Relaxed structures: RuCuAl2

Biaxial strain was applied to RuCuAl2 in the (100) plane. Positive strain is tensile. The atoms and the rest of the lattice relaxed, so that the only stress is the imposed one.

RuCuAl2 (Cmmm), -0.5% biaxial strain in the (100) plane, relaxed in PBEsol (VASP):
{"group": "Cmmm", "cell": {"a": 5.754, "b": 23.917, "c": 3.022}, "sites": [["Al", "4e", 0.25, 0.25, 0], ["Al", "4g", 0.2414, 0.5, 0], ["Al", "8p", 0.2439, 0.3744, 0], ["Cu", "4j", 0, 0.0615, 0.5], ["Cu", "4j", 0, 0.1873, 0.5], ["Ru", "4j", 0, 0.3099, 0.5], ["Ru", "4j", 0, 0.4365, 0.5]]}

RuCuAl2 (Cmmm), -1% biaxial strain in the (100) plane, relaxed in PBEsol (VASP):
{"group": "Cmmm", "cell": {"a": 5.793, "b": 23.797, "c": 3.006}, "sites": [["Al", "4e", 0.25, 0.25, 0], ["Al", "4g", 0.241, 0.5, 0], ["Al", "8p", 0.2435, 0.3744, 0], ["Cu", "4j", 0, 0.0616, 0.5], ["Cu", "4j", 0, 0.1871, 0.5], ["Ru", "4j", 0, 0.3098, 0.5], ["Ru", "4j", 0, 0.4365, 0.5]]}

RuCuAl2 (Cmmm), -1.5% biaxial strain in the (100) plane, relaxed in PBEsol (VASP):
{"group": "Cmmm", "cell": {"a": 5.831, "b": 23.677, "c": 2.991}, "sites": [["Al", "4e", 0.25, 0.25, 0], ["Al", "4g", 0.2408, 0.5, 0], ["Al", "8p", 0.243, 0.3744, 0], ["Cu", "4j", 0, 0.0618, 0.5], ["Cu", "4j", 0, 0.1868, 0.5], ["Ru", "4j", 0, 0.3096, 0.5], ["Ru", "4j", 0, 0.4365, 0.5]]}

RuCuAl2 (Cmmm), -1.5% biaxial strain in the (100) plane, other dimensions held, relaxed in PBEsol (VASP):
{"group": "Cmmm", "cell": {"a": 5.717, "b": 23.677, "c": 2.991}, "sites": [["Al", "4e", 0.25, 0.25, 0], ["Al", "4g", 0.2424, 0.5, 0], ["Al", "8p", 0.2452, 0.3745, 0], ["Cu", "4j", 0, 0.0616, 0.5], ["Cu", "4j", 0, 0.1873, 0.5], ["Ru", "4j", 0, 0.31, 0.5], ["Ru", "4j", 0, 0.4365, 0.5]]}
